Relaxed structures: Mo4SSeTe6

In Mo4SSeTe6, one Mo atom in 16 (site 2 of 4) was replaced by Sc or Nb. All runs used one cell of 48 atoms, in which the atoms and the lattice relaxed.

Mo4SSeTe6 (P1), relaxed in r2SCAN+rVV10:
48
Lattice="-1.2371 6.9245 5.8668 1.236 6.9246 -5.8672 -14.1602 -1.7301 0.0777" pbc="T T T"
Mo -2.759 6.924 -4.634
Mo -9.669 6.926 -4.08
Te -11.658 5.194 -3.48
S -4.568 3.462 -3.004
S -4.568 6.924 -3.004
Te -8.081 5.195 -2.73
Te -8.081 8.657 -2.73
Te -1.333 3.462 -2.32
Te -1.334 6.925 -2.32
Te -1.334 10.387 -2.321
Mo -3.359 1.731 -1.761
Mo -3.36 5.193 -1.761
Mo -3.36 8.656 -1.761
Mo -10.282 1.732 -1.15
Mo -10.283 5.195 -1.15
Mo -10.283 8.657 -1.15
Te -12.271 0.001 -0.546
Te -12.271 3.463 -0.546
Te -12.271 6.926 -0.546
Te -12.271 10.388 -0.546
Se -5.334 1.731 -0.104
Se -5.334 5.193 -0.104
Se -5.335 8.655 -0.104
Se -5.335 12.118 -0.104
Te -8.705 0.001 0.209
Te -8.705 3.464 0.209
Te -8.705 6.926 0.209
Te -8.706 10.388 0.209
Te -2 1.731 0.597
Te -2 5.193 0.597
Te -2.001 8.656 0.597
Te -2.001 12.118 0.597
Mo -3.995 3.462 1.233
Mo -3.996 6.924 1.233
Mo -3.996 10.387 1.233
Mo -10.905 3.463 1.787
Mo -10.905 6.926 1.787
Mo -10.905 10.388 1.787
Te -12.894 1.732 2.387
Te -12.894 5.194 2.387
Te -12.894 8.657 2.387
S -5.804 3.462 2.863
S -5.805 6.924 2.863
Te -9.317 5.195 3.137
Te -9.318 8.657 3.137
Te -2.57 6.925 3.547
Mo -4.596 5.193 4.106
Mo -11.519 5.195 4.717

Mo4SSeTe6 (started in P1), relaxed in rVV10 (doubtful: it relaxed to a cell whose proportions differ from the given one's by over 8%):
{"group": "Cm", "cell": {"a": 28.41, "b": 3.517, "c": 6.091, "beta": 102.37}, "sites": [["Mo", "2a", 0.1279, 0.5, 0.295], ["Mo", "2a", 0.1281, 0, 0.794], ["Mo", "2a", 0.3677, 0.5, 0.207], ["Mo", "2a", 0.3678, 0, 0.6957], ["S", "2a", 0.3154, 0.5, 0.4826], ["Se", "2a", 0.3096, 0, 0.9763], ["Te", "2a", 0.0611, 0, 0.3944], ["Te", "2a", 0.0614, 0.5, 0.8946], ["Te", "2a", 0.1949, 0.5, 0.0286], ["Te", "2a", 0.1951, 0, 0.5275], ["Te", "2a", 0.4344, 0, 0.1007], ["Te", "2a", 0.4364, 0.5, 0.6038]]}

Sc substituting for Mo (site 2 of 4) in Mo4SSeTe6 (P1), 1 in 16, spin-polarized, relaxed in r2SCAN+rVV10:
48
Lattice="-1.251 6.992 5.9275 1.2493 6.992 -5.9278 -14.0665 -1.7463 0.1311" pbc="T T T"
Mo -2.751 7.057 -4.741
Mo -9.56 6.995 -4.079
Te -11.541 5.245 -3.47
S -4.544 3.344 -3.121
S -4.545 7.144 -3.121
Te -7.993 5.246 -2.72
Te -7.996 8.744 -2.723
Te -1.309 3.423 -2.396
Te -1.309 7.066 -2.396
Te -1.283 10.517 -2.294
Sc -3.5 5.244 -1.818
Mo -3.345 8.814 -1.845
Mo -10.188 1.75 -1.122
Mo -10.186 5.245 -1.119
Mo -10.185 8.741 -1.12
Te -12.163 0 -0.5
Te -12.172 3.498 -0.505
Te -12.165 6.993 -0.5
Te -12.162 10.49 -0.499
Se -5.27 1.827 -0.133
Se -5.271 8.662 -0.133
Se -5.314 12.236 -0.071
Se -5.379 5.244 0.07
Te -8.623 0.007 0.246
Te -8.632 3.496 0.248
Te -8.629 6.994 0.248
Te -8.623 10.486 0.247
Te -2.02 1.811 0.573
Te -2.02 8.678 0.573
Te -2.02 5.245 0.684
Te -2.022 12.237 0.655
Mo -4.001 10.424 1.187
Mo -4.032 3.517 1.378
Mo -4.033 6.971 1.378
Mo -10.818 3.497 1.849
Mo -10.81 10.488 1.849
Mo -10.813 6.995 1.851
Te -12.795 1.746 2.461
Te -12.795 5.248 2.464
Te -12.795 8.742 2.456
S -5.819 3.547 2.965
S -5.82 6.941 2.965
Te -9.248 5.244 3.207
Te -9.245 8.741 3.208
Te -2.533 6.964 3.633
Mo -4.596 8.666 4.082
Mo -4.588 5.244 4.204
Mo -11.432 5.246 4.812

Sc substituting for Mo (site 2 of 4) in Mo4SSeTe6 (P1), 1 in 16, spin-polarized, relaxed in rVV10 (doubtful: it relaxed to a cell whose proportions differ from the given one's by over 8%):
48
Lattice="-1.2684 7.0989 6.0175 1.2682 7.0988 -6.0175 -14.1127 -1.7745 0.1664" pbc="T T T"
Mo -2.751 7.168 -4.8
Mo -9.58 7.1 -4.115
Te -11.598 5.324 -3.5
S -4.56 3.403 -3.15
S -4.56 7.245 -3.15
Te -7.984 5.325 -2.736
Te -7.987 8.876 -2.739
Te -1.283 3.48 -2.421
Te -1.282 7.168 -2.421
Te -1.261 10.674 -2.32
Mo -3.358 8.945 -1.859
Sc -3.507 5.324 -1.842
Mo -10.219 1.775 -1.116
Mo -10.217 5.324 -1.113
Mo -10.215 8.873 -1.113
Te -12.227 0 -0.483
Te -12.237 3.55 -0.489
Te -12.228 7.099 -0.483
Te -12.225 10.649 -0.481
Se -5.315 1.851 -0.125
Se -5.315 8.797 -0.125
Se -5.351 12.423 -0.061
Se -5.41 5.324 0.074
Te -8.626 0.006 0.275
Te -8.636 3.548 0.277
Te -8.632 7.099 0.277
Te -8.625 10.644 0.277
Te -2.005 1.837 0.592
Te -2.005 8.811 0.592
Te -2.008 5.324 0.693
Te -2.011 12.423 0.671
Mo -4.02 10.579 1.218
Mo -4.05 3.568 1.401
Mo -4.05 7.08 1.401
Mo -10.859 3.549 1.902
Mo -10.852 7.102 1.905
Mo -10.848 10.646 1.904
Te -12.87 1.772 2.521
Te -12.869 5.327 2.525
Te -12.871 8.875 2.517
S -5.856 3.597 3.018
S -5.856 7.051 3.018
Te -9.258 5.323 3.28
Te -9.253 8.873 3.282
Te -2.53 7.073 3.697
Mo -4.626 8.802 4.158
Mo -4.617 5.324 4.27
Mo -11.479 5.325 4.909

Nb substituting for Mo (site 2 of 4) in Mo4SSeTe6 (P1), 1 in 16, relaxed in r2SCAN+rVV10:
48
Lattice="-1.2401 6.9561 5.8933 1.2407 6.9561 -5.8932 -14.0587 -1.7396 0.1085" pbc="T T T"
Mo -2.758 6.978 -4.67
Mo -9.56 6.956 -4.071
Te -11.546 5.217 -3.468
S -4.561 3.432 -3.037
S -4.561 7.002 -3.037
Te -7.984 5.217 -2.719
Te -7.983 8.695 -2.72
Te -1.318 3.45 -2.347
Te -1.318 6.984 -2.347
Te -1.334 10.439 -2.32
Mo -3.365 1.72 -1.771
Nb -3.398 5.217 -1.777
Mo -3.365 8.714 -1.77
Mo -10.178 1.739 -1.129
Mo -10.178 5.217 -1.129
Mo -10.176 8.695 -1.128
Te -12.162 -0.001 -0.518
Te -12.165 3.478 -0.519
Te -12.162 6.957 -0.518
Te -12.161 10.434 -0.519
Se -5.315 1.753 -0.102
Se -5.35 5.217 -0.05
Se -5.314 8.68 -0.101
Se -5.314 12.173 -0.089
Te -8.61 0.001 0.232
Te -8.612 3.478 0.232
Te -8.611 6.955 0.232
Te -8.608 10.433 0.232
Te -2.007 1.753 0.593
Te -1.998 5.217 0.63
Te -2.007 8.68 0.593
Te -2.014 12.173 0.609
Mo -3.998 10.412 1.223
Mo -4.005 3.477 1.264
Mo -4.005 6.956 1.264
Mo -10.802 3.478 1.822
Mo -10.8 6.956 1.823
Mo -10.799 10.433 1.821
Te -12.787 1.738 2.428
Te -12.787 5.218 2.428
Te -12.787 8.695 2.426
S -5.793 3.485 2.897
S -5.793 6.949 2.897
Te -9.223 5.216 3.174
Te -9.223 8.695 3.174
Te -2.575 6.95 3.574
Mo -4.606 5.217 4.132
Mo -11.415 5.217 4.765

Nb substituting for Mo (site 2 of 4) in Mo4SSeTe6 (P1), 1 in 16, relaxed in rVV10 (doubtful: it relaxed to a cell whose proportions differ from the given one's by over 8%):
48
Lattice="-1.2598 7.0647 5.9853 1.2599 7.0647 -5.9853 -14.1266 -1.7662 0.1424" pbc="T T T"
Mo -2.762 7.087 -4.731
Mo -9.6 7.065 -4.111
Te -11.62 5.298 -3.499
S -4.586 3.488 -3.073
S -4.586 7.109 -3.073
Te -7.996 5.299 -2.738
Te -7.995 8.831 -2.739
Te -1.295 3.506 -2.373
Te -1.295 7.091 -2.373
Te -1.31 10.602 -2.346
Mo -3.378 1.747 -1.793
Nb -3.41 5.298 -1.799
Mo -3.378 8.85 -1.793
Mo -10.227 1.766 -1.125
Mo -10.228 5.298 -1.124
Mo -10.225 8.832 -1.124
Te -12.244 -0.001 -0.503
Te -12.248 3.532 -0.504
Te -12.244 7.066 -0.502
Te -12.244 10.598 -0.504
Se -5.359 1.781 -0.095
Se -5.359 8.816 -0.095
Se -5.358 12.363 -0.083
Se -5.393 5.298 -0.046
Te -8.633 0.001 0.26
Te -8.636 3.532 0.259
Te -8.635 7.064 0.259
Te -8.632 10.596 0.26
Te -1.997 1.78 0.611
Te -1.988 5.298 0.646
Te -1.997 8.816 0.611
Te -2.004 12.363 0.626
Mo -4.029 3.533 1.295
Mo -4.029 7.064 1.295
Mo -4.022 10.575 1.254
Mo -10.861 3.532 1.875
Mo -10.859 7.065 1.875
Mo -10.859 10.597 1.874
Te -12.88 1.765 2.488
Te -12.88 5.3 2.489
Te -12.88 8.831 2.486
S -5.838 3.539 2.952
S -5.838 7.057 2.952
Te -9.254 5.298 3.247
Te -9.255 8.831 3.247
Te -2.57 7.059 3.639
Mo -4.638 5.298 4.202
Mo -11.484 5.298 4.862
